Relaxed structures: Si2CGe

In Si2CGe, one Si atom in 16 (next to 4 C) was replaced by Al, Ga or Sb. All runs used one cell of 32 atoms, in which the atoms and the lattice relaxed.

Si2CGe (R3m), relaxed in PBE (VASP):
{"group": "R3m", "cell": {"a": 3.449, "c": 35.705}, "sites": [["C", "3a", 0, 0, 0.3046], ["C", "3a", 0, 0, 0.5691], ["Ge", "3a", 0, 0, 0.0536], ["Ge", "3a", 0, 0, 0.8176], ["Si", "3a", 0, 0, 0.2513], ["Si", "3a", 0, 0, 0.516], ["Si", "3a", 0, 0, 0.7517], ["Si", "3a", 0, 0, 0.9862]]}

Al substituting for Si (next to 4 C) in Si2CGe (R3m), 1 in 16, relaxed in PBE (VASP):
{"group": "R3m", "cell": {"a": 6.904, "c": 35.876}, "sites": [["Al", "3a", 0, 0, 0.2499], ["C", "3a", 0, 0, 0.1934], ["C", "3a", 0, 0, 0.931], ["C", "9b", 0.0016, 0.5008, 0.1956], ["C", "9b", 0.1744, 0.3488, 0.2647], ["Ge", "3a", 0, 0, 0.4462], ["Ge", "3a", 0, 0, 0.6842], ["Ge", "9b", 0.167, 0.3341, 0.7797], ["Ge", "9b", 0.1675, 0.3351, 0.0152], ["Si", "3a", 0, 0, 0.5137], ["Si", "3a", 0, 0, 0.749], ["Si", "3a", 0, 0, 0.9837], ["Si", "9b", 0.0082, 0.5041, 0.2491], ["Si", "9b", 0.1667, 0.3334, 0.0813], ["Si", "9b", 0.169, 0.3379, 0.8471], ["Si", "9b", 0.1698, 0.3396, 0.3169]]}

Ga substituting for Si (next to 4 C) in Si2CGe (R3m), 1 in 16, relaxed in PBE (VASP):
{"group": "R3m", "cell": {"a": 6.924, "c": 35.856}, "sites": [["C", "3a", 0, 0, 0.3073], ["C", "3a", 0, 0, 0.5689], ["C", "9b", 0.02, 0.51, 0.5682], ["C", "9b", 0.1675, 0.3351, 0.6378], ["Ga", "3a", 0, 0, 0.25], ["Ge", "3a", 0, 0, 0.054], ["Ge", "3a", 0, 0, 0.8154], ["Ge", "9b", 0.001, 0.5005, 0.0538], ["Ge", "9b", 0.0018, 0.5009, 0.8182], ["Si", "3a", 0, 0, 0.5162], ["Si", "3a", 0, 0, 0.7507], ["Si", "3a", 0, 0, 0.9865], ["Si", "9b", 0.0043, 0.5021, 0.9866], ["Si", "9b", 0.0075, 0.5037, 0.516], ["Si", "9b", 0.1667, 0.3334, 0.0854], ["Si", "9b", 0.171, 0.342, 0.5842]]}

Sb substituting for Si (next to 4 C) in Si2CGe (R3m), 1 in 16, relaxed in PBE (VASP):
{"group": "R3m", "cell": {"a": 7.105, "c": 35.271}, "sites": [["C", "3a", 0, 0, 0.1932], ["C", "3a", 0, 0, 0.9307], ["C", "9b", 0.0025, 0.5012, 0.1945], ["C", "9b", 0.1898, 0.3796, 0.2658], ["Ge", "3a", 0, 0, 0.4439], ["Ge", "3a", 0, 0, 0.6864], ["Ge", "9b", 0.167, 0.334, 0.0135], ["Ge", "9b", 0.1696, 0.3392, 0.7781], ["Sb", "3a", 0, 0, 0.2556], ["Si", "3a", 0, 0, 0.512], ["Si", "3a", 0, 0, 0.7523], ["Si", "3a", 0, 0, 0.9844], ["Si", "9b", 0.0123, 0.5061, 0.2484], ["Si", "9b", 0.1671, 0.3342, 0.0812], ["Si", "9b", 0.1673, 0.3346, 0.846], ["Si", "9b", 0.1735, 0.3469, 0.3196]]}
